Relaxed structures: Fe3Ni2

The amount of Co in Fe3Ni2 was varied, by putting it in place of one Ni atom (site 2 of 2) in cells of 20 and 10 atoms. In each cell the atoms and the lattice relaxed.

Co substituting for Ni (site 2 of 2) in Fe3Ni2 (P4/mmm), 12.5% Co, spin-polarized, relaxed in PBE (VASP):
20
Lattice="-2.506 2.506 0 -2.506 -2.506 0 2.506 0 18.1741" pbc="T T T"
Fe -1.253 -1.253 0.004
Fe -1.253 1.253 0.003
Fe -2.506 0 1.938
Fe 0 0 1.938
Ni -1.253 -1.253 3.723
Ni -1.253 1.253 3.726
Fe -2.506 0 5.519
Fe 0 0 5.519
Co -1.253 -1.253 7.301
Ni -1.253 1.253 7.296
Fe -2.506 0 9.073
Fe 0 0 9.073
Ni -1.253 -1.253 10.868
Ni -1.253 1.253 10.864
Fe -2.506 0 12.662
Fe 0 0 12.662
Ni -1.253 -1.253 14.455
Ni -1.253 1.253 14.456
Fe -2.506 0 16.242
Fe 0 0 16.242

Co substituting for Ni (site 2 of 2) in Fe3Ni2 (P4/mmm), 25% Co, spin-polarized, relaxed in PBE (VASP):
10
Lattice="2.5026 0 0 0 2.5026 0 0 0 18.2382" pbc="T T T"
Fe 1.251 1.251 0
Fe 0 0 1.94
Ni 1.251 1.251 3.732
Fe 0 0 5.525
Co 1.251 1.251 7.326
Fe 0 0 9.12
Ni 1.251 1.251 10.912
Fe 0 0 12.713
Ni 1.251 1.251 14.507
Fe 0 0 16.296
